Monoclinic Na3Li2ReO6 from first principles

Na3Li2ReO6 was built from Na5ReO6 (C2/m) by replacing 40% of the Na by Li in an ordered pattern.

Structure relaxed by PBEsol in the program VASP. Also run on that structure: PBE (Quantum ESPRESSO). Relaxed separately: the machine-learned potential SevenNet-0 and r2SCAN (VASP).

Computing times, on virtual CPUs of a shared server
Method | k-points | One run
PBEsol (VASP) | 6×6×5 | not given
PBE (Quantum ESPRESSO) | 6×6×5 | 4 min on 2 CPUs
r2SCAN (VASP) | 6×6×5 | not given
PBE0 (VASP) | 3×3×3 | not given
SevenNet-0 | n/a | under 1 s on 1 CPU
One run is the wall time to compute the 12-atom cell from scratch, at fixed geometry with those k-points, plus any analysis of its bands, orbitals and charges, which differs between methods.

Spin-orbit coupling is left out of the properties listed below, though the crystal holds Re.

Property | Method and value
Band gap (eV) | r2SCAN gives 2.54, PBE gives 2.31
Formation energy (eV/atom) | PBEsol gives −1.839, SevenNet-0 gives −1.825, r2SCAN gives −1.986
Volume per atom (Å³) | PBEsol gives 10.76, SevenNet-0 gives 11.21, r2SCAN gives 10.62
Bulk modulus (GPa) | SevenNet-0 gives 61

At 0 K, SevenNet-0 finds no imaginary vibration at the zone centre. Its PBEsol energy of mixing from Na5ReO6 and Li5ReO6 in the C2/m structure is +27 meV/atom.

The crystal is monoclinic (C2). Its primitive cell in extended XYZ format, in Å:
12
Lattice="2.6948 -4.7303 -0.0964 2.6948 4.7303 -0.0964 -2.0518 0 5.1376" pbc="T T T"
O 3.838 0.079 0.881
O -0.501 0.079 4.064
O 2.603 -1.355 3.829
O 0.735 -1.355 1.116
O 0.839 1.306 1.119
O 2.498 1.306 3.826
Na 2.695 -1.603 -0.096
Na 1.669 -3.035 2.472
Na 1.669 3.065 2.472
Li 2.695 1.467 -0.096
Li 1.669 0.046 2.472
Re 2.695 4.729 -0.096

Na has 6 O at 2.26 to 2.39 Å; Re has 6 O at 1.89 to 1.91 Å.